Relaxed structures from a DFT study of 2H-WS2 (P63/mmc) with As on 6.25% of the S sites (2.3×10²¹ cm⁻³); bulk layered crystal, periodic array of neutral dopants, at the undoped r2SCAN+rVV10 lattice

They can include metastable forms, forms that only their symmetry keeps from distorting, and reference structures, such as a clean host or a free molecule. Many lattices were held, and may come from another functional.

A doped cell (W8AsS15), relaxed in r2SCAN+rVV10 on the undoped crystal's lattice:
{"group": "P3m1", "cell": {"a": 6.341, "c": 12.494}, "sites": [["As", "1a", 0, 0, 0.3903], ["S", "1a", 0, 0, 0.126], ["S", "1b", "1/3", "2/3", 0.6247], ["S", "1b", "1/3", "2/3", 0.8753], ["S", "3d", 0.0021, 0.501, 0.1248], ["S", "3d", 0.3332, 0.1666, 0.6248], ["S", "3d", 0.3333, 0.1667, 0.8754], ["S", "3d", 0.5002, 0.0004, 0.3744], ["W", "1a", 0, 0, 0.75], ["W", "1b", "1/3", "2/3", 0.2502], ["W", "3d", 0.3333, 0.1666, 0.2499], ["W", "3d", 0.5, 0.0001, 0.75]]}
